Computed properties of Pt3Pd4Sn (C2/m)

The starting structure is a calculated one from the Alexandria database (agm006035693).

The geometry is from r2SCAN (our DFT code, 500 eV cutoff) under symmetry constraints. Single-point runs followed with the hybrid HSE06 (our DFT code). Values from PBEsol (our DFT code) and the machine-learned potential PET-OMat-S follow a separate relaxation.

Computing times, on virtual CPUs of a shared AMD EPYC server
Method | k-points | One run
r2SCAN (our DFT code) | 11×11×6 | 2.5 min on 2 CPUs
r2SCAN (VASP) | 11×11×6 | not given
PBEsol (our DFT code) | 11×11×6 | 2.5 min on 1 CPU
r2SCAN+rVV10 (our DFT code) | 11×11×6 | 78 s on 2 CPUs
HSE06 (our DFT code) | 9×9×5 | 3 min on 8 CPUs
HSE12s (our DFT code) | 9×9×5 | 92 s on 8 CPUs
PET-OMat-S | n/a | under 1 s on 1 CPU
One run is the wall time to compute the 8-atom cell from scratch, at fixed geometry with those k-points, plus any analysis of its bands, orbitals and charges, which differs between methods.

HSE06 tends to make a metal's bands too wide and its moments too large, so a GGA is often nearer to measurement. The density of states is a broadened average over interpolated bands, and can be 20% or more from the value at the Fermi level itself.

The crystal is monoclinic (C2/m). Its primitive cell in JSON:
{"lattice_angstrom": [[4.4029, -1.9941, -0.0004], [4.4029, 1.9941, -0.0004], [-3.5871, 0.0, 7.0891]], "species": ["Pd", "Pd", "Pd", "Pd", "Sn", "Pt", "Pt", "Pt"], "fractional": [[0.2489, 0.2489, 0.3729], [0.7511, 0.7511, 0.6271], [0.2495, 0.2495, 0.8749], [0.7505, 0.7505, 0.1251], [0.0, 0.0, 0.5], [0.0, 0.0, 0.0], [0.4993, 0.4993, 0.2466], [0.5007, 0.5007, 0.7534]]}

Property | r2SCAN | HSE06 | PBEsol | PET-OMat-S
Formation energy (eV/atom) | −0.246 | n/a | −0.249 | −0.241
Volume per atom (Å³) | 15.56 | n/a | 15.26 | 15.94
Bulk modulus (GPa) | n/a | n/a | n/a | 183
Density of states at E_F (states/eV per atom) | 0.95 | 0.61 | 1.05 | n/a
Highest phonon at Γ (cm⁻¹) | n/a | n/a | 203 | 185

It has no band gap in r2SCAN, and the states at the Fermi level are mainly Pt d and Pd d. It has none in HSE06 or HSE12s either.

At 0 K, PBEsol finds no imaginary vibration at the zone centre.